Relaxed structures: Ti2NbMoN4

One point defect at a time was put into Ti2NbMoN4: N vacancy (next to 6 Ti); Ti-on-Mo antisite. The perfect cell has 32 atoms. Its lattice was held, and the atoms relaxed.

A neutral N vacancy (next to 6 Ti) in Ti2NbMoN4 (P3m1), 32-atom cell, relaxed in PBE (VASP):
{"group": "P3m1", "cell": {"a": 5.796, "c": 11.182}, "sites": [["Mo", "1c", "2/3", "1/3", 0.2444], ["Mo", "3d", 0.1663, 0.3326, 0.2442], ["N", "1a", 0, 0, 0.639], ["N", "1b", "1/3", "2/3", 0.1199], ["N", "1b", "1/3", "2/3", 0.3655], ["N", "3d", 0.0002, 0.5001, 0.8786], ["N", "3d", 0.0008, 0.5004, 0.6338], ["N", "3d", 0.3334, 0.1667, 0.365], ["N", "3d", 0.3338, 0.1669, 0.1212], ["Nb", "1c", "2/3", "1/3", 0.5043], ["Nb", "3d", 0.1655, 0.331, 0.5048], ["Ti", "1c", "2/3", "1/3", 0.7561], ["Ti", "1c", "2/3", "1/3", 0.9953], ["Ti", "3d", 0.1708, 0.3417, 0.9977], ["Ti", "3d", 0.1718, 0.3435, 0.7535]]}

A neutral Ti-on-Mo antisite in Ti2NbMoN4 (P3m1), 32-atom cell, relaxed in PBE (VASP):
{"group": "P3m1", "cell": {"a": 5.796, "c": 11.182}, "sites": [["Mo", "3d", 0.5, 0.0001, 0.2438], ["N", "1b", "1/3", "2/3", 0.6342], ["N", "1b", "1/3", "2/3", 0.8807], ["N", "1c", "2/3", "1/3", 0.123], ["N", "1c", "2/3", "1/3", 0.363], ["N", "3d", 0.1661, 0.3322, 0.3642], ["N", "3d", 0.1662, 0.3325, 0.1213], ["N", "3d", 0.333, 0.1665, 0.8801], ["N", "3d", 0.3332, 0.1666, 0.6342], ["Nb", "1a", 0, 0, 0.5027], ["Nb", "3d", 0.0002, 0.5001, 0.5042], ["Ti", "1a", 0, 0, 0.2445], ["Ti", "1a", 0, 0, 0.7561], ["Ti", "1a", 0, 0, 0.9977], ["Ti", "3d", 0.0006, 0.5003, 0.9959], ["Ti", "3d", 0.5003, 0.0006, 0.7557]]}
